Relaxed structures: WMo3Se3Te5

In WMo3Se3Te5, one Te atom in 15 (site 1 of 5) was replaced by As or Bi. All runs used one cell of 36 atoms, in which the atoms and the lattice relaxed.

As substituting for Te (site 1 of 5) in WMo3Se3Te5 (P3m1), 1 in 15, relaxed in rev-vdW-DF2 (VASP):
{"group": "P31m", "cell": {"a": 5.941, "c": 27.265}, "sites": [["As", "1a", 0, 0, 0.3063], ["Mo", "1a", 0, 0, 0.6313], ["Mo", "2b", "1/3", "2/3", 0.6314], ["Mo", "3c", 0, 0.3251, 0.3685], ["Mo", "3c", 0, 0.3333, 0.8768], ["Se", "3c", 0, 0.3319, 0.1858], ["Se", "3c", 0, 0.3332, 0.6906], ["Se", "3c", 0, 0.3338, 0.0653], ["Te", "1a", 0, 0, 0.4382], ["Te", "1a", 0, 0, 0.8087], ["Te", "1a", 0, 0, 0.9448], ["Te", "2b", "1/3", "2/3", 0.3009], ["Te", "2b", "1/3", "2/3", 0.4363], ["Te", "2b", "1/3", "2/3", 0.8087], ["Te", "2b", "1/3", "2/3", 0.9448], ["Te", "3c", 0, 0.3336, 0.5627], ["W", "1a", 0, 0, 0.1254], ["W", "2b", "1/3", "2/3", 0.1257]]}

Bi substituting for Te (site 1 of 5) in WMo3Se3Te5 (P3m1), 1 in 15, relaxed in rev-vdW-DF2 (VASP):
{"group": "P31m", "cell": {"a": 5.946, "c": 27.58}, "sites": [["Bi", "1a", 0, 0, 0.2974], ["Mo", "1a", 0, 0, 0.633], ["Mo", "2b", "1/3", "2/3", 0.6329], ["Mo", "3c", 0, 0.3333, 0.8761], ["Mo", "3c", 0, 0.3378, 0.3733], ["Se", "3c", 0, 0.3332, 0.0625], ["Se", "3c", 0, 0.3334, 0.6915], ["Se", "3c", 0, 0.3338, 0.1816], ["Te", "1a", 0, 0, 0.4389], ["Te", "1a", 0, 0, 0.8089], ["Te", "1a", 0, 0, 0.9433], ["Te", "2b", "1/3", "2/3", 0.3048], ["Te", "2b", "1/3", "2/3", 0.441], ["Te", "2b", "1/3", "2/3", 0.8089], ["Te", "2b", "1/3", "2/3", 0.9433], ["Te", "3c", 0, 0.3331, 0.5652], ["W", "1a", 0, 0, 0.1222], ["W", "2b", "1/3", "2/3", 0.122]]}
